Relaxed structures: Rh2Co

A uniaxial stress strained Rh2Co along [010]. Positive strain is tensile. Indices refer to the conventional cell of the ordered crystal (C2/m). On the hexagonal axes of the simpler crystal in which Co and Rh aren't told apart, [010] is of the type <11-20>. The atoms and the rest of the lattice relaxed, so that the only stress is the imposed one.

Rh2Co (C2/m), spin-polarized, relaxed in PBEsol (Quantum ESPRESSO):
{"group": "C2/m", "cell": {"a": 9.576, "b": 2.652, "c": 6.188, "beta": 104.45}, "sites": [["Co", "4i", 0.0286, 0, 0.3091], ["Rh", "4i", 0.1362, 0.5, 0.0275], ["Rh", "4i", 0.1881, 0.5, 0.6323]]}

Rh2Co (C2/m), -1.5% uniaxial strain along [010], spin-polarized, relaxed in PBEsol (Quantum ESPRESSO):
{"group": "C2/m", "cell": {"a": 9.614, "b": 2.612, "c": 6.213, "beta": 104.37}, "sites": [["Co", "4i", 0.0289, 0, 0.31], ["Rh", "4i", 0.1358, 0.5, 0.0267], ["Rh", "4i", 0.1887, 0.5, 0.6333]]}

Rh2Co (C2/m), -0.75% uniaxial strain along [010], spin-polarized, relaxed in PBEsol (Quantum ESPRESSO):
{"group": "C2/m", "cell": {"a": 9.595, "b": 2.632, "c": 6.201, "beta": 104.41}, "sites": [["Co", "4i", 0.0288, 0, 0.3096], ["Rh", "4i", 0.136, 0.5, 0.0271], ["Rh", "4i", 0.1884, 0.5, 0.6328]]}

Rh2Co (C2/m), +0.75% uniaxial strain along [010], spin-polarized, relaxed in PBEsol (Quantum ESPRESSO):
{"group": "C2/m", "cell": {"a": 9.557, "b": 2.671, "c": 6.176, "beta": 104.49}, "sites": [["Co", "4i", 0.0285, 0, 0.3087], ["Rh", "4i", 0.1364, 0.5, 0.0278], ["Rh", "4i", 0.1879, 0.5, 0.6319]]}

Rh2Co (C2/m), +1.5% uniaxial strain along [010], spin-polarized, relaxed in PBEsol (Quantum ESPRESSO):
{"group": "C2/m", "cell": {"a": 9.538, "b": 2.691, "c": 6.162, "beta": 104.53}, "sites": [["Co", "4i", 0.0283, 0, 0.3083], ["Rh", "4i", 0.1366, 0.5, 0.0283], ["Rh", "4i", 0.1876, 0.5, 0.6313]]}

Rh2Co (C2/m), +1.5% uniaxial strain along [010], other dimensions held, spin-polarized, relaxed in PBEsol (Quantum ESPRESSO):
{"group": "C2/m", "cell": {"a": 9.575, "b": 2.691, "c": 6.189, "beta": 104.45}, "sites": [["Co", "4i", 0.0284, 0, 0.3086], ["Rh", "4i", 0.1365, 0.5, 0.0278], ["Rh", "4i", 0.1879, 0.5, 0.6317]]}
